Pb3CdS4 (Pm-3m)

This crystal was modelled from Sn3ZnS4 (Pm-3m; itself made from Mg3ZnO4 by substitution) by replacing Zn by Cd, then replacing Sn by Pb.

The geometry is from r2SCAN (VASP, 450 eV cutoff) under symmetry constraints. Values from PBEsol (VASP) and the machine-learned potential PET-MAD-S 1.6 follow a separate relaxation.

Computing times, on virtual CPUs of a shared Intel Xeon server
Method | k-points | One run
r2SCAN (VASP) | 7×7×7 | not given
r2SCAN (GPAW) | 7×7×7 | 4 min on 8 CPUs
PBEsol (VASP) | 7×7×7 | not given
LAK (VASP) | 7×7×7 | not given
PET-MAD-S 1.6 | n/a | under 1 s on 1 CPU
One run is the wall time to compute the 8-atom cell from scratch, at fixed geometry with those k-points, plus any analysis of its bands, orbitals and charges, which differs between methods.

A machine-learned potential finds that this structure, once disturbed, distorts and gains at least 24 meV per atom. The formation energy's elemental references include the S8 molecule. The density of states is a broadened average over interpolated bands, and can be 20% or more from the value at the Fermi level itself.

Formation energy (eV/atom): r2SCAN gives −0.629, PBEsol gives −0.499, PET-MAD-S 1.6 gives −0.662
Volume per atom (Å³): r2SCAN gives 25.16, PBEsol gives 24.28, PET-MAD-S 1.6 gives 25.31
Bulk modulus (GPa): PET-MAD-S 1.6 gives 60
Density of states within 0.4 eV of E_F (states/eV per atom): r2SCAN gives 0.11, PBEsol gives 0.14

It has no band gap in r2SCAN, and the states at the Fermi level are mainly S p and Pb s. Local-orbital BLYP in the program SIESTA disagrees on the volume per atom, giving 27.81 Å³.

At 0 K, PET-MAD-S 1.6 finds it unstable, with imaginary vibration at the zone centre (down to 54i cm⁻¹).

The crystal is cubic (Pm-3m). Its primitive cell in extended XYZ format, in Å:
8
Lattice="5.8608 0 0 0 5.8608 0 0 0 5.8608" pbc="T T T"
S 2.93 0 0
S 2.93 2.93 2.93
S 0 0 2.93
S 0 2.93 0
Cd 0 0 0
Pb 0 2.93 2.93
Pb 2.93 0 2.93
Pb 2.93 2.93 0